Relaxed structures: TaW3S7Se

In TaW3S7Se, one S atom in 28 (site 5 of 7) was replaced by P or Cl. All runs used one cell of 48 atoms, in which the atoms and the lattice relaxed.

TaW3S7Se (Pm), relaxed in r2SCAN+D3(BJ):
{"group": "Pm", "cell": {"a": 5.589, "b": 3.226, "c": 12.37, "beta": 90.0}, "sites": [["S", "1a", 0.3289, 0, 0.3728], ["S", "1a", 0.3292, 0, 0.1238], ["S", "1a", 0.6663, 0, 0.8766], ["S", "1b", 0.1666, 0.5, 0.6298], ["S", "1b", 0.1671, 0.5, 0.8792], ["S", "1b", 0.8368, 0.5, 0.1216], ["S", "1b", 0.8373, 0.5, 0.3749], ["Se", "1a", 0.6665, 0, 0.6167], ["Ta", "1a", 0.6703, 0, 0.2482], ["W", "1a", 0.3304, 0, 0.7541], ["W", "1b", 0.1643, 0.5, 0.2482], ["W", "1b", 0.8362, 0.5, 0.7541]]}

TaW3S7Se (Pm), relaxed in rVV10:
{"group": "Pm", "cell": {"a": 5.669, "b": 3.272, "c": 12.461, "beta": 90.01}, "sites": [["S", "1a", 0.3291, 0, 0.374], ["S", "1a", 0.3294, 0, 0.1226], ["S", "1a", 0.6662, 0, 0.8777], ["S", "1b", 0.1666, 0.5, 0.629], ["S", "1b", 0.1672, 0.5, 0.8805], ["S", "1b", 0.8368, 0.5, 0.1206], ["S", "1b", 0.8373, 0.5, 0.3757], ["Se", "1a", 0.6664, 0, 0.615], ["Ta", "1a", 0.6697, 0, 0.2481], ["W", "1a", 0.3303, 0, 0.7543], ["W", "1b", 0.1647, 0.5, 0.2481], ["W", "1b", 0.8363, 0.5, 0.7543]]}

TaW3S7Se (Pm), relaxed in r2SCAN+D3(BJ)-ATM:
{"group": "Pm", "cell": {"a": 5.597, "b": 3.231, "c": 12.473, "beta": 90.0}, "sites": [["S", "1a", 0.3337, 0, 0.8756], ["S", "1a", 0.6709, 0, 0.1248], ["S", "1a", 0.6711, 0, 0.3717], ["S", "1b", 0.1628, 0.5, 0.3738], ["S", "1b", 0.1632, 0.5, 0.1226], ["S", "1b", 0.8329, 0.5, 0.8782], ["S", "1b", 0.8333, 0.5, 0.6309], ["Se", "1a", 0.3334, 0, 0.6179], ["Ta", "1a", 0.3296, 0, 0.2482], ["W", "1a", 0.6696, 0, 0.7542], ["W", "1b", 0.1637, 0.5, 0.7541], ["W", "1b", 0.8358, 0.5, 0.2481]]}

P substituting for S (site 5 of 7) in TaW3S7Se (Pm), 1 in 28, relaxed in r2SCAN+D3(BJ):
48
Lattice="5.5931 6.4508 0.0014 5.5931 -6.4508 0.0014 5.59 0 -12.3536" pbc="T T T"
S 6.511 -1.605 -10.853
P 9.383 0 -10.871
S 6.511 1.605 -10.853
S 9.346 -3.242 -10.843
S 12.104 -1.626 -10.846
S 14.94 0 -10.824
S 12.104 1.626 -10.846
S 9.346 3.242 -10.843
W 10.273 -4.833 -9.287
Ta 7.465 -3.205 -9.291
W 10.231 -1.603 -9.305
Ta 7.45 0 -9.278
Ta 13.038 0 -9.287
W 10.231 1.603 -9.305
Ta 7.465 3.205 -9.291
W 10.273 4.833 -9.287
S 3.757 0 -7.75
S 9.343 -3.244 -7.738
S 6.502 -1.608 -7.713
S 12.094 -1.617 -7.735
S 9.355 0 -7.73
S 6.502 1.608 -7.713
S 12.094 1.617 -7.735
S 9.343 3.244 -7.738
Se 7.452 -3.225 -4.73
Se 7.453 0 -4.729
Se 13.043 0 -4.734
Se 7.452 3.225 -4.73
S 4.656 -1.614 -4.571
S 10.248 -1.613 -4.567
S 4.656 1.614 -4.571
S 10.248 1.613 -4.567
W 6.503 -4.839 -3.032
W 9.332 -3.226 -3.03
W 6.502 -1.612 -3.03
W 3.738 0 -3.038
W 9.332 0 -3.03
W 6.502 1.612 -3.03
W 9.332 3.226 -3.03
W 6.503 4.839 -3.032
S 7.453 -3.226 -1.517
S 4.649 -1.607 -1.485
S 10.247 -1.613 -1.484
S 1.865 0 -1.519
S 7.453 0 -1.516
S 4.649 1.607 -1.485
S 10.247 1.613 -1.484
S 7.453 3.226 -1.517

P substituting for S (site 5 of 7) in TaW3S7Se (Pm), 1 in 28, relaxed in rVV10:
48
Lattice="5.6729 6.5438 0.0021 5.6729 -6.5438 0.0021 5.6683 0 -12.4486" pbc="T T T"
P 9.508 0 -10.963
S 9.478 -3.288 -10.936
S 6.599 -1.629 -10.945
S 12.278 -1.649 -10.939
S 15.15 0 -10.919
S 6.599 1.629 -10.945
S 12.278 1.649 -10.939
S 9.478 3.288 -10.936
W 10.413 -4.904 -9.356
Ta 7.57 -3.252 -9.361
W 10.377 -1.624 -9.376
Ta 7.556 0 -9.35
Ta 13.223 0 -9.357
W 10.377 1.624 -9.376
Ta 7.57 3.252 -9.361
W 10.413 4.904 -9.356
S 9.475 -3.287 -7.783
S 6.592 -1.633 -7.76
S 12.266 -1.64 -7.781
S 3.806 0 -7.793
S 9.485 0 -7.773
S 6.592 1.633 -7.76
S 12.266 1.64 -7.781
S 9.475 3.287 -7.783
Se 7.56 -3.271 -4.788
Se 7.561 0 -4.787
Se 13.231 0 -4.791
Se 7.56 3.271 -4.788
S 4.724 -1.638 -4.618
S 10.395 -1.636 -4.613
S 4.724 1.638 -4.618
S 10.395 1.636 -4.613
W 6.597 -4.909 -3.054
W 9.466 -3.273 -3.051
W 6.595 -1.636 -3.052
W 3.792 0 -3.061
W 9.467 0 -3.051
W 6.595 1.636 -3.052
W 9.466 3.273 -3.051
W 6.597 4.909 -3.054
S 7.561 -3.273 -1.516
S 4.715 -1.63 -1.483
S 10.393 -1.637 -1.481
S 1.893 0 -1.52
S 7.561 0 -1.515
S 4.715 1.63 -1.483
S 10.393 1.637 -1.481
S 7.561 3.273 -1.516

P substituting for S (site 5 of 7) in TaW3S7Se (Pm), 1 in 28, relaxed in r2SCAN+D3(BJ)-ATM:
48
Lattice="5.6014 6.4597 0.0015 5.6014 -6.4597 0.0015 5.5982 0 -12.4604" pbc="T T T"
P 9.397 0 -10.95
S 9.359 -3.247 -10.923
S 6.519 -1.608 -10.934
S 12.122 -1.628 -10.927
S 14.962 0 -10.904
S 6.519 1.608 -10.934
S 12.122 1.628 -10.927
S 9.359 3.247 -10.923
W 10.288 -4.839 -9.368
Ta 7.475 -3.209 -9.373
W 10.247 -1.605 -9.386
Ta 7.459 0 -9.36
Ta 13.055 0 -9.368
W 10.247 1.605 -9.386
Ta 7.475 3.209 -9.373
W 10.288 4.839 -9.368
S 9.356 -3.248 -7.82
S 6.512 -1.61 -7.793
S 12.112 -1.62 -7.816
S 3.762 0 -7.832
S 9.368 0 -7.812
S 6.512 1.61 -7.793
S 12.112 1.62 -7.816
S 9.356 3.248 -7.82
Se 7.464 -3.23 -4.756
Se 7.465 0 -4.755
Se 13.064 0 -4.759
Se 7.464 3.23 -4.756
S 4.663 -1.616 -4.596
S 10.264 -1.615 -4.592
S 4.663 1.616 -4.596
S 10.264 1.615 -4.592
W 6.513 -4.846 -3.058
W 9.346 -3.231 -3.055
W 6.512 -1.615 -3.056
W 3.744 0 -3.062
W 9.346 0 -3.055
W 6.512 1.615 -3.056
W 9.346 3.231 -3.055
W 6.513 4.846 -3.058
S 7.464 -3.231 -1.543
S 4.657 -1.61 -1.51
S 10.262 -1.615 -1.509
S 1.867 0 -1.545
S 7.465 0 -1.542
S 4.657 1.61 -1.51
S 10.262 1.615 -1.509
S 7.464 3.231 -1.543

Cl substituting for S (site 5 of 7) in TaW3S7Se (Pm), 1 in 28, relaxed in r2SCAN+D3(BJ):
48
Lattice="5.5826 6.4463 -0.0001 5.5826 -6.4463 -0.0001 5.5828 0 -12.3981" pbc="T T T"
S 9.325 -3.242 -10.861
S 6.496 -1.604 -10.889
S 12.072 -1.622 -10.876
Cl 9.323 0 -10.93
S 6.496 1.604 -10.889
S 12.072 1.622 -10.876
S 9.325 3.242 -10.861
S 14.903 0 -10.848
W 10.252 -4.841 -9.318
Ta 7.435 -3.2 -9.313
W 10.247 -1.65 -9.311
Ta 7.416 0 -9.304
Ta 12.981 0 -9.311
W 10.247 1.65 -9.311
Ta 7.435 3.2 -9.313
W 10.252 4.841 -9.318
S 9.331 -3.234 -7.763
S 3.742 0 -7.777
S 9.327 0 -7.811
S 9.331 3.234 -7.763
S 6.489 -1.598 -7.736
S 12.058 -1.627 -7.747
S 6.489 1.598 -7.736
S 12.058 1.627 -7.747
Se 7.447 -3.223 -4.753
Se 7.448 0 -4.754
Se 13.029 0 -4.753
Se 7.447 3.223 -4.753
S 4.655 -1.612 -4.591
S 10.237 -1.611 -4.592
S 4.655 1.612 -4.591
S 10.237 1.611 -4.592
W 6.499 -4.834 -3.053
W 9.323 -3.222 -3.053
W 6.501 -1.611 -3.053
W 3.741 0 -3.053
W 9.323 0 -3.052
W 6.501 1.611 -3.053
W 9.323 3.222 -3.053
W 6.499 4.834 -3.053
S 7.448 -3.223 -1.534
S 4.654 -1.614 -1.505
S 10.235 -1.611 -1.502
S 1.864 0 -1.536
S 7.449 0 -1.533
S 4.654 1.614 -1.505
S 10.235 1.611 -1.502
S 7.448 3.223 -1.534

Cl substituting for S (site 5 of 7) in TaW3S7Se (Pm), 1 in 28, relaxed in rVV10:
48
Lattice="5.6623 6.539 0.0004 5.6623 -6.539 0.0004 5.6613 0 -12.4865" pbc="T T T"
S 9.456 -3.286 -10.953
S 6.587 -1.628 -10.979
S 12.245 -1.644 -10.967
Cl 9.453 0 -11.027
S 6.587 1.628 -10.979
S 12.245 1.644 -10.967
S 9.456 3.286 -10.953
S 15.113 0 -10.942
W 10.393 -4.911 -9.385
Ta 7.542 -3.25 -9.381
W 10.395 -1.676 -9.378
Ta 7.514 0 -9.371
Ta 13.17 0 -9.378
W 10.395 1.676 -9.378
Ta 7.542 3.25 -9.381
W 10.393 4.911 -9.385
S 9.458 0 -7.858
S 9.462 -3.279 -7.804
S 6.58 -1.623 -7.781
S 12.23 -1.649 -7.789
S 3.793 0 -7.818
S 6.58 1.623 -7.781
S 12.23 1.649 -7.789
S 9.462 3.279 -7.804
Se 7.554 -3.269 -4.807
Se 7.555 0 -4.807
Se 13.216 0 -4.806
Se 7.554 3.269 -4.807
S 4.722 -1.635 -4.633
S 10.384 -1.634 -4.634
S 4.722 1.635 -4.633
S 10.384 1.634 -4.634
W 6.591 -4.903 -3.07
W 9.457 -3.268 -3.07
W 6.594 -1.634 -3.07
W 3.795 0 -3.071
W 9.457 0 -3.069
W 6.594 1.634 -3.07
W 9.457 3.268 -3.07
W 6.591 4.903 -3.07
S 7.555 -3.269 -1.529
S 4.72 -1.637 -1.498
S 10.381 -1.634 -1.495
S 1.891 0 -1.532
S 7.556 0 -1.529
S 4.72 1.637 -1.498
S 10.381 1.634 -1.495
S 7.555 3.269 -1.529

Cl substituting for S (site 5 of 7) in TaW3S7Se (Pm), 1 in 28, relaxed in r2SCAN+D3(BJ)-ATM:
48
Lattice="5.5903 6.4552 -0.0002 5.5903 -6.4552 -0.0002 5.5907 0 -12.509" pbc="T T T"
S 6.505 -1.606 -10.972
S 12.089 -1.624 -10.958
Cl 9.336 0 -11.014
S 6.505 1.606 -10.972
S 12.089 1.624 -10.958
S 9.338 -3.246 -10.944
S 14.923 0 -10.931
S 9.338 3.246 -10.944
W 10.267 -4.848 -9.401
Ta 7.445 -3.204 -9.396
W 10.261 -1.652 -9.395
Ta 7.426 0 -9.387
Ta 12.998 0 -9.394
W 10.261 1.652 -9.395
Ta 7.445 3.204 -9.396
W 10.267 4.848 -9.401
S 3.747 0 -7.86
S 9.34 0 -7.895
S 9.344 -3.238 -7.847
S 6.499 -1.6 -7.819
S 12.075 -1.629 -7.831
S 6.499 1.6 -7.819
S 12.075 1.629 -7.831
S 9.344 3.238 -7.847
Se 7.457 -3.227 -4.781
Se 7.459 0 -4.782
Se 13.047 0 -4.781
Se 7.457 3.227 -4.781
S 4.661 -1.614 -4.618
S 10.251 -1.613 -4.619
S 4.661 1.614 -4.618
S 10.251 1.613 -4.619
W 6.508 -4.84 -3.081
W 9.336 -3.227 -3.08
W 6.51 -1.613 -3.081
W 3.746 0 -3.081
W 9.336 0 -3.079
W 6.51 1.613 -3.081
W 9.336 3.227 -3.08
W 6.508 4.84 -3.081
S 7.458 -3.227 -1.562
S 1.867 0 -1.565
S 7.459 0 -1.562
S 7.458 3.227 -1.562
S 4.66 -1.616 -1.532
S 10.249 -1.614 -1.53
S 4.66 1.616 -1.532
S 10.249 1.614 -1.53
